Relaxed structures: CoSc2O

A uniaxial stress strained CoSc2O along [0001]. Positive strain is tensile. Indices refer to the conventional cell of the ordered crystal (R-3m). The atoms and the rest of the lattice relaxed, so that the only stress is the imposed one.

CoSc2O (R-3m), relaxed in SOGGA (VASP):
{"group": "R-3m", "cell": {"a": 3.077, "c": 19.311}, "sites": [["Co", "3a", 0, 0, 0], ["O", "3b", 0, 0, 0.5], ["Sc", "6c", 0, 0, 0.2373]]}

CoSc2O (R-3m), relaxed in HSE06 (our DFT code):
{"group": "R-3m", "cell": {"a": 3.112, "c": 19.329}, "sites": [["Co", "3a", 0, 0, 0], ["O", "3b", 0, 0, 0.5], ["Sc", "6c", 0, 0, 0.2384]]}

CoSc2O (R-3m), relaxed in HSEsol (our DFT code):
{"group": "R-3m", "cell": {"a": 3.083, "c": 19.095}, "sites": [["Co", "3a", 0, 0, 0], ["O", "3b", 0, 0, 0.5], ["Sc", "6c", 0, 0, 0.2384]]}

CoSc2O (R-3m), -1% uniaxial strain along [0001], relaxed in r2SCAN (our DFT code):
{"group": "R-3m", "cell": {"a": 3.115, "c": 19.262}, "sites": [["Co", "3a", 0, 0, 0], ["O", "3b", 0, 0, 0.5], ["Sc", "6c", 0, 0, 0.2379]]}

CoSc2O (R-3m), -1% uniaxial strain along [0001], relaxed in PBEsol (our DFT code):
{"group": "R-3m", "cell": {"a": 3.091, "c": 19.098}, "sites": [["Co", "3a", 0, 0, 0], ["O", "3b", 0, 0, 0.5], ["Sc", "6c", 0, 0, 0.2375]]}

CoSc2O (R-3m), -1% uniaxial strain along [0001], relaxed in SOGGA (VASP):
{"group": "R-3m", "cell": {"a": 3.086, "c": 19.118}, "sites": [["Co", "3a", 0, 0, 0], ["O", "3b", 0, 0, 0.5], ["Sc", "6c", 0, 0, 0.2374]]}

CoSc2O (R-3m), -1% uniaxial strain along [0001], relaxed in r2SCAN+rVV10 (our DFT code):
{"group": "R-3m", "cell": {"a": 3.104, "c": 19.22}, "sites": [["Co", "3a", 0, 0, 0], ["O", "3b", 0, 0, 0.5], ["Sc", "6c", 0, 0, 0.2379]]}

CoSc2O (R-3m), -1% uniaxial strain along [0001], relaxed in HSE06 (our DFT code):
{"group": "R-3m", "cell": {"a": 3.12, "c": 19.135}, "sites": [["Co", "3a", 0, 0, 0], ["O", "3b", 0, 0, 0.5], ["Sc", "6c", 0, 0, 0.2385]]}

CoSc2O (R-3m), -1% uniaxial strain along [0001], relaxed in HSEsol (our DFT code):
{"group": "R-3m", "cell": {"a": 3.091, "c": 18.904}, "sites": [["Co", "3a", 0, 0, 0], ["O", "3b", 0, 0, 0.5], ["Sc", "6c", 0, 0, 0.2386]]}

CoSc2O (R-3m), -2% uniaxial strain along [0001], relaxed in r2SCAN (our DFT code):
{"group": "R-3m", "cell": {"a": 3.124, "c": 19.068}, "sites": [["Co", "3a", 0, 0, 0], ["O", "3b", 0, 0, 0.5], ["Sc", "6c", 0, 0, 0.238]]}

CoSc2O (R-3m), -2% uniaxial strain along [0001], relaxed in PBEsol (our DFT code):
{"group": "R-3m", "cell": {"a": 3.1, "c": 18.905}, "sites": [["Co", "3a", 0, 0, 0], ["O", "3b", 0, 0, 0.5], ["Sc", "6c", 0, 0, 0.2376]]}

CoSc2O (R-3m), -2% uniaxial strain along [0001], relaxed in SOGGA (VASP):
{"group": "R-3m", "cell": {"a": 3.095, "c": 18.925}, "sites": [["Co", "3a", 0, 0, 0], ["O", "3b", 0, 0, 0.5], ["Sc", "6c", 0, 0, 0.2375]]}

CoSc2O (R-3m), -2% uniaxial strain along [0001], relaxed in r2SCAN+rVV10 (our DFT code):
{"group": "R-3m", "cell": {"a": 3.112, "c": 19.026}, "sites": [["Co", "3a", 0, 0, 0], ["O", "3b", 0, 0, 0.5], ["Sc", "6c", 0, 0, 0.238]]}

CoSc2O (R-3m), -2% uniaxial strain along [0001], relaxed in HSE06 (our DFT code):
{"group": "R-3m", "cell": {"a": 3.129, "c": 18.942}, "sites": [["Co", "3a", 0, 0, 0], ["O", "3b", 0, 0, 0.5], ["Sc", "6c", 0, 0, 0.2386]]}

CoSc2O (R-3m), -2% uniaxial strain along [0001], relaxed in HSEsol (our DFT code):
{"group": "R-3m", "cell": {"a": 3.1, "c": 18.713}, "sites": [["Co", "3a", 0, 0, 0], ["O", "3b", 0, 0, 0.5], ["Sc", "6c", 0, 0, 0.2387]]}

CoSc2O (R-3m), -3% uniaxial strain along [0001], relaxed in r2SCAN (our DFT code):
{"group": "R-3m", "cell": {"a": 3.133, "c": 18.873}, "sites": [["Co", "3a", 0, 0, 0], ["O", "3b", 0, 0, 0.5], ["Sc", "6c", 0, 0, 0.2381]]}

CoSc2O (R-3m), -3% uniaxial strain along [0001], relaxed in PBEsol (our DFT code):
{"group": "R-3m", "cell": {"a": 3.11, "c": 18.712}, "sites": [["Co", "3a", 0, 0, 0], ["O", "3b", 0, 0, 0.5], ["Sc", "6c", 0, 0, 0.2376]]}

CoSc2O (R-3m), -3% uniaxial strain along [0001], relaxed in SOGGA (VASP):
{"group": "R-3m", "cell": {"a": 3.105, "c": 18.732}, "sites": [["Co", "3a", 0, 0, 0], ["O", "3b", 0, 0, 0.5], ["Sc", "6c", 0, 0, 0.2376]]}

CoSc2O (R-3m), -3% uniaxial strain along [0001], relaxed in r2SCAN+rVV10 (our DFT code):
{"group": "R-3m", "cell": {"a": 3.122, "c": 18.832}, "sites": [["Co", "3a", 0, 0, 0], ["O", "3b", 0, 0, 0.5], ["Sc", "6c", 0, 0, 0.2381]]}

CoSc2O (R-3m), -3% uniaxial strain along [0001], relaxed in HSE06 (our DFT code):
{"group": "R-3m", "cell": {"a": 3.138, "c": 18.749}, "sites": [["Co", "3a", 0, 0, 0], ["O", "3b", 0, 0, 0.5], ["Sc", "6c", 0, 0, 0.2388]]}

CoSc2O (R-3m), -3% uniaxial strain along [0001], relaxed in HSEsol (our DFT code):
{"group": "R-3m", "cell": {"a": 3.11, "c": 18.523}, "sites": [["Co", "3a", 0, 0, 0], ["O", "3b", 0, 0, 0.5], ["Sc", "6c", 0, 0, 0.2388]]}

CoSc2O (R-3m), -3% uniaxial strain along [0001], other dimensions held, relaxed in r2SCAN (our DFT code):
{"group": "R-3m", "cell": {"a": 3.107, "c": 18.873}, "sites": [["Co", "3a", 0, 0, 0], ["O", "3b", 0, 0, 0.5], ["Sc", "6c", 0, 0, 0.2381]]}

CoSc2O (R-3m), -3% uniaxial strain along [0001], other dimensions held, relaxed in PBEsol (our DFT code):
{"group": "R-3m", "cell": {"a": 3.082, "c": 18.712}, "sites": [["Co", "3a", 0, 0, 0], ["O", "3b", 0, 0, 0.5], ["Sc", "6c", 0, 0, 0.2377]]}

CoSc2O (R-3m), -3% uniaxial strain along [0001], other dimensions held, relaxed in SOGGA (VASP):
{"group": "R-3m", "cell": {"a": 3.077, "c": 18.732}, "sites": [["Co", "3a", 0, 0, 0], ["O", "3b", 0, 0, 0.5], ["Sc", "6c", 0, 0, 0.2376]]}

CoSc2O (R-3m), -3% uniaxial strain along [0001], other dimensions held, relaxed in r2SCAN+rVV10 (our DFT code):
{"group": "R-3m", "cell": {"a": 3.095, "c": 18.832}, "sites": [["Co", "3a", 0, 0, 0], ["O", "3b", 0, 0, 0.5], ["Sc", "6c", 0, 0, 0.2381]]}

CoSc2O (R-3m), -3% uniaxial strain along [0001], other dimensions held, relaxed in HSE06 (our DFT code):
{"group": "R-3m", "cell": {"a": 3.112, "c": 18.749}, "sites": [["Co", "3a", 0, 0, 0], ["O", "3b", 0, 0, 0.5], ["Sc", "6c", 0, 0, 0.2387]]}

CoSc2O (R-3m), -3% uniaxial strain along [0001], other dimensions held, relaxed in HSEsol (our DFT code):
{"group": "R-3m", "cell": {"a": 3.083, "c": 18.523}, "sites": [["Co", "3a", 0, 0, 0], ["O", "3b", 0, 0, 0.5], ["Sc", "6c", 0, 0, 0.2388]]}
